Trigonal Zr2Co2AsSb from first principles

This crystal was built from Zr2Co2BiSb (R3m; itself made from ZrCoBi by substitution) by replacing Bi by As.

Method
We optimised the atoms and lattice with plane-wave PBE in VASP, keeping the symmetry. We then ran G0W0@PBEsol (VASP) and r2SCAN (VASP) on the result. For comparison we relaxed it with the machine-learned potential PET-OMat-S.

Computing times, on virtual CPUs of a shared server
Method | k-points | One run
PBE (VASP) | 7×7×7 | 80 s on 1 CPU
r2SCAN (VASP) | 7×7×7 | 4.9 min on 2 CPUs
G0W0@PBEsol (VASP) | 3×3×3 | 9.2 min on 6 CPUs
PET-OMat-S | n/a | under 1 s on 1 CPU
One run is the wall time to compute the 6-atom cell from scratch, at fixed geometry with those k-points, plus any analysis of its bands, orbitals and charges, which differs between methods.

The G0W0@PBEsol k-mesh misses a band edge, which was reached by a step of 0.18 eV along the PBE bands. The properties listed below are for a state with no moment on Co.

Structure
data_Zr2Co2AsSb
_symmetry_space_group_name_H-M 'R3m'
_symmetry_Int_Tables_number 160
_cell_length_a 4.219
_cell_length_b 4.219
_cell_length_c 20.734
_cell_angle_alpha 90
_cell_angle_beta 90
_cell_angle_gamma 120
loop_
_atom_site_label
_atom_site_fract_x
_atom_site_fract_y
_atom_site_fract_z
Co1 0 0 0.1276
Co2 0 0 0.6234
Zr1 0 0 0.9961
Zr2 0 0 0.5035
Sb1 0 0 0.7503
As1 0 0 0.2491

Stability
At 0 K, PBE finds no imaginary vibration at the zone centre.

Properties
Property | Method and value
Band gap (eV) | PBE gives 1.06, G0W0@PBEsol gives 1.30, r2SCAN gives 1.19
Formation energy (eV/atom) | PBE gives −0.805, PET-OMat-S gives −0.802
Volume per atom (Å³) | PBE gives 17.76, PET-OMat-S gives 17.76
Bulk modulus (GPa) | PBE gives 142, PET-OMat-S gives 128
Harmonic-mean electron mass (m_e) | PBE gives 2.017
Shear modulus (GPa) | PBE gives 78, PET-OMat-S gives 79

In PBE the gap is nearly direct; the valence edge is mainly Co d and Zr d; the conduction edge is mainly Co d.